Relaxed structures: GaAlAs2

In GaAlAs2, every Al atom was replaced by B or In. Each began in the structure of GaAlAs2, and the atoms and the lattice relaxed within its symmetry.

GaBAs2 (F-43m), relaxed in PBEsol (VASP):
{"group": "F-43m", "cell": {"a": 10.496}, "sites": [["As", "4a", 0, 0, 0], ["As", "4b", 0, 0, 0.5], ["As", "24g", 0.0197, 0.25, 0.75], ["B", "16e", 0.1291, 0.1291, 0.8709], ["Ga", "16e", 0.1265, 0.1265, 0.3735]]}

GaInAs2 (F-43m), relaxed in PBEsol (VASP):
{"group": "F-43m", "cell": {"a": 11.77}, "sites": [["As", "4c", 0.25, 0.25, 0.25], ["As", "4d", 0.25, 0.25, 0.75], ["As", "24f", 0, 0, 0.2401], ["Ga", "16e", 0.1248, 0.1248, 0.8752], ["In", "16e", 0.1242, 0.1242, 0.3758]]}
